Relaxed structures: Al3P2As

In Al3P2As, every P atom was replaced by N or Sb. Each began in the structure of Al3P2As, and the atoms and the lattice relaxed within its symmetry.

Al3P2As (Cm), relaxed in r2SCAN:
{"group": "Cm", "cell": {"a": 20.363, "b": 3.922, "c": 6.789, "beta": 109.45}, "sites": [["Al", "2a", 0.0012, 0.5, 0.5081], ["Al", "2a", 0.1675, 0, 0.5065], ["Al", "2a", 0.1689, 0.5, 0.9967], ["Al", "2a", 0.3308, 0, 0.9976], ["Al", "2a", 0.3328, 0.5, 0.4994], ["Al", "2a", 0.4987, 0.5, 0.9917], ["As", "2a", 0.1256, 0, 0.1249], ["As", "2a", 0.4576, 0, 0.1262], ["P", "2a", 0.1257, 0.5, 0.6266], ["P", "2a", 0.2917, 0, 0.6248], ["P", "2a", 0.292, 0.5, 0.1254], ["P", "2a", 0.4575, 0.5, 0.6222]]}

Al3N2As (Cm), relaxed in PBEsol:
{"group": "Cm", "cell": {"a": 17.626, "b": 3.33, "c": 5.992, "beta": 108.95}, "sites": [["Al", "2a", 0.0108, 0.5, 0.5522], ["Al", "2a", 0.1739, 0, 0.5529], ["Al", "2a", 0.1811, 0.5, 0.9764], ["Al", "2a", 0.3172, 0, 0.9853], ["Al", "2a", 0.3303, 0.5, 0.4867], ["Al", "2a", 0.4877, 0.5, 0.9263], ["As", "2a", 0.124, 0, 0.1375], ["As", "2a", 0.4548, 0, 0.1404], ["N", "2a", 0.1311, 0.5, 0.6436], ["N", "2a", 0.2915, 0, 0.6243], ["N", "2a", 0.2921, 0.5, 0.1224], ["N", "2a", 0.4555, 0.5, 0.602]]}

Al3Sb2As (Cm), relaxed in r2SCAN:
{"group": "Cm", "cell": {"a": 22.08, "b": 4.253, "c": 7.366, "beta": 109.43}, "sites": [["Al", "2a", 0.0028, 0, 0.0168], ["Al", "2a", 0.1615, 0.5, 0.0082], ["Al", "2a", 0.1646, 0, 0.4854], ["Al", "2a", 0.3344, 0.5, 0.5017], ["Al", "2a", 0.3397, 0, 0.0064], ["Al", "2a", 0.497, 0, 0.4801], ["As", "2a", 0.1233, 0, 0.1264], ["As", "2a", 0.4604, 0, 0.1225], ["Sb", "2a", 0.1233, 0.5, 0.6221], ["Sb", "2a", 0.2912, 0.5, 0.1238], ["Sb", "2a", 0.2915, 0, 0.6265], ["Sb", "2a", 0.4604, 0.5, 0.6301]]}

Al3Sb2As (Cm), relaxed in PBEsol:
{"group": "Cm", "cell": {"a": 22.019, "b": 4.243, "c": 7.346, "beta": 109.41}, "sites": [["Al", "2a", 0.0028, 0, 0.0172], ["Al", "2a", 0.1615, 0.5, 0.0081], ["Al", "2a", 0.1646, 0, 0.4855], ["Al", "2a", 0.3344, 0.5, 0.5018], ["Al", "2a", 0.3397, 0, 0.0065], ["Al", "2a", 0.4969, 0, 0.4798], ["As", "2a", 0.1234, 0, 0.1263], ["As", "2a", 0.4604, 0, 0.1219], ["Sb", "2a", 0.1233, 0.5, 0.6221], ["Sb", "2a", 0.291, 0.5, 0.1236], ["Sb", "2a", 0.2914, 0, 0.6267], ["Sb", "2a", 0.4605, 0.5, 0.6306]]}
